Tetragonal V2ZnPt from first principles

V2ZnPt was built from V2IrPt (P4/mmm) by replacing Ir by Zn.

How was it computed?
Our DFT code relaxed the cell in PBEsol, with our DFT code's soft PAW datasets, plane waves to 420 eV, Gaussian smearing of 0.1 eV.

Computing times, on virtual CPUs of a shared AMD EPYC server
Method | k-points | One run
PBEsol (our DFT code) | 14×14×5 | 21 s on 1 CPU
r2SCAN (our DFT code) | 14×14×5 | 39 s on 1 CPU
HSE06 (our DFT code) | 11×11×4 | 83 s on 2 CPUs
HSE12s+SOC (our DFT code) | 11×11×4 | 6.3 min on 8 CPUs
PBEsol+DMFT (w2dynamics) | 22×22×8 | not given
One run is the wall time to compute the 4-atom cell from scratch, at fixed geometry with those k-points, plus any analysis of its bands, orbitals and charges, which differs between methods. DMFT's k-points and times are for primitive cells, which can have fewer atoms, and one run covers its bands and all the iterations of its loop.

The plasma energy is the unscreened one, from the bands' slopes on the Fermi surface, which was sampled on a fine grid of its own, and not on the k-mesh. It is not the plasmon's energy, which is shifted by transitions between bands. Among metals that have been measured, Drude fits to optical data mostly come within 10% of such values for simple and noble metals. They are up to about 40% lower for transition metals and their compounds, and lower still for strongly correlated ones. The mean over directions is a root mean square. Spin-orbit coupling can matter with Pt: in tests on metals with 5d elements, it lowered the plasma energy by 5% typically and 17% at most. The product ρλ of resistivity and mean free path follows from the Fermi surface alone, which was sampled on a fine grid of its own, and not on the k-mesh. It assumes one mean free path λ for all electrons, and gives neither ρ nor λ by itself. The smaller it is, the less resistivity a thin film's or wire's surfaces add. As a guide to real films it is rough: among metals that have been measured, fits to resistivity against thickness match it for some, and are larger for most, at times tenfold. The mean over directions is a harmonic one, and can be far from the value in any one direction: here the values in the basal plane and along c differ by a factor of up to 2.2. Spin-orbit coupling can matter with Pt: in tests on W and Pt, it raised ρλ by 10 to 25%.

Where are the atoms?
data_V2ZnPt
_symmetry_space_group_name_H-M 'P4/mmm'
_symmetry_Int_Tables_number 123
_cell_length_a 2.659
_cell_length_b 2.659
_cell_length_c 7.621
_cell_angle_alpha 90
_cell_angle_beta 90
_cell_angle_gamma 90
loop_
_atom_site_label
_atom_site_fract_x
_atom_site_fract_y
_atom_site_fract_z
V1 0 0 0.2462
Zn1 0.5 0.5 0
Pt1 0.5 0.5 0.5

What does the calculation predict?
Property | PBEsol
Formation energy (eV/atom) | −0.279
Volume per atom (Å³) | 13.48
Drude plasma energy (mean over directions), in eV | 4.70
Resistivity times mean free path, ρλ (mean over directions), in 10⁻¹⁶ Ω m² | 9.96

It has no band gap in PBEsol, and the states at the Fermi level are mainly V d. It has none in HSE06 or HSE12s+SOC either. GAM in the program VASP disagrees on the formation energy, giving −0.140 eV/atom. Dynamical mean-field theory (PBEsol+DMFT in w2dynamics; U = 4.9 eV and J = 0.64 eV on V d) describes the paramagnet at 600 K. Such results depend on U and J. The paramagnet is a Fermi liquid. It has a mass enhancement of 1.4 and no large unscreened d moment.

What is known of its stability?
At 0 K, PBEsol finds an imaginary vibration in a supercell of 576 atoms, which may only come from too few k-points, though PBEsol in the program GPAW finds no imaginary vibration at the zone centre.